Cs2Na2Cd2Te3Se (C2)

Cs2Na2Cd2Te3Se was modelled from CsLiCdTe2 (I-4m2) by replacing 25% of the Te by Se in an ordered pattern, then replacing Li by Na.

We optimised the atoms and lattice with plane-wave r2SCAN in our DFT code, keeping the symmetry. We then ran the hybrid HSE06 (our DFT code) on the result. For comparison we relaxed it with PBEsol (our DFT code).

Computing times, on virtual CPUs of a shared AMD EPYC server
Method | k-points | One run
r2SCAN (our DFT code) | 4×4×4 | 2.4 min on 1 CPU
PBEsol (our DFT code) | 4×4×4 | 72 s on 1 CPU
HSE06 (our DFT code) | 3×2×3 | 57 s on 2 CPUs
DD-RSH-CAM (our DFT code) | 3×2×3 | 71 s on 2 CPUs
One run is the wall time to compute the 10-atom cell from scratch, at fixed geometry with those k-points, plus any analysis of its bands, orbitals and charges, which differs between methods. One run of DD-RSH-CAM (our DFT code) leaves out the run for its permittivity.

Spin-orbit coupling is left out of the properties listed below, though the crystal holds Te.

The crystal is monoclinic (C2). Its primitive cell in POSCAR format:
Cs2Na2Cd2Te3Se
1.0
4.7935 4.7255 0
4.795 -4.727 0
-2.3968 -2.3628 -7.8427
Na Cd Se Te Cs
2 2 1 3 2
Direct
0.4907 0.7454 0.4893
0.9986 0.2546 0.4893
0.0049 0.7452 0.499
0.4941 0.2548 0.499
0.151 0.5 0.302
0.6387 0 0.2774
0.3584 0 0.7168
0.8593 0.5 0.7185
0.0017 0 0.0035
0.5026 0.5 0.0051

Property | r2SCAN | HSE06 | PBEsol
Band gap (eV) | 1.71 | 2.04 | 1.17
Formation energy (eV/atom) | −1.047 | n/a | −0.836
Volume per atom (Å³) | 35.54 | n/a | 33.79
Mean static permittivity | 11.1 | n/a | n/a
Bulk modulus (GPa) | n/a | n/a | 18
Harmonic-mean electron mass (m_e) | 0.210 | n/a | 0.163

In r2SCAN the gap is direct; the valence edge is mainly Te p. The hybrid DD-RSH-CAM in our DFT code disagrees on the band gap, giving 2.58 eV. r2SCAN-L in the program VASP has no result, as it failed a test of convergence.

At 0 K, r2SCAN finds no imaginary vibration at the zone centre.